Ta3NbMn2Ru6 (I4mm)

Ta3NbMn2Ru6 was derived from V2MnRu3 (P4/mmm) by replacing V by Ta, then replacing 25% of the Ta by Nb in an ordered pattern.

Method
PBEsol: plane-wave DFT (Quantum ESPRESSO), gave the structure
MACE-MPA-0: machine-learned potential, relaxed for itself
r2SCAN: meta-GGA DFT (VASP), relaxed for itself
MS-PBEl: meta-GGA DFT (VASP), at the PBEsol geometry

Computing times, on virtual CPUs of a shared Intel Xeon server
Method | k-points | One run
PBEsol (Quantum ESPRESSO) | 7×7×7 | 8.5 min on 16 CPUs
r2SCAN (VASP) | 7×7×7 | not given
MS-PBEl (VASP) | 7×7×7 | not given
MACE-MPA-0 | n/a | under 1 s on 1 CPU
One run is the wall time to compute the 12-atom cell from scratch, at fixed geometry with those k-points, plus any analysis of its bands, orbitals and charges, which differs between methods.

The formation energy's elemental references include antiferromagnetic fcc Mn. MS-PBEl is a meta-GGA “made simple”, meant for molecules on metals. The density of states is a broadened average over interpolated bands, and can be 20% or more from the value at the Fermi level itself. Bulk Ta3NbMn2Ru6 was computed with parallel spins. At its relaxed geometry under PBEsol, one antiparallel start ends about 45 meV per magnetic atom higher, and no other order was tried.

Structure
Tetragonal, I4mm (No. 107), with a = 4.430 Å, c = 18.093 Å
Nb 2a (0, 0, 0.1599)
Ta 2a (0, 0, 0.6604), 2a (0, 0, 0.3395), 2a (0, 0, 0.8395)
Mn 2a (0, 0, 0.0002), 2a (0, 0, 0.5003)
Ru 4b (0, 1/2, 0.2503), 4b (0, 1/2, 0.0810), 4b (0, 1/2, 0.4188)

Stability
At 0 K, MACE-MPA-0 finds no imaginary vibration in a supercell of 48 atoms.

Properties
Property | PBEsol | MACE-MPA-0 | r2SCAN | MS-PBEl
Formation energy (eV/atom) | −0.219 | −0.272 | −0.406 | n/a
Spin moment per atom (μB) | 0.73 | n/a | 0.77 | 0.74
Volume per atom (Å³) | 14.80 | 15.33 | 15.32 | n/a
Bulk modulus (GPa) | n/a | 213 | n/a | n/a
Density of states within 0.4 eV of E_F (states/eV per atom) | 0.67 | n/a | 0.45 | 0.53

It has no band gap in PBEsol.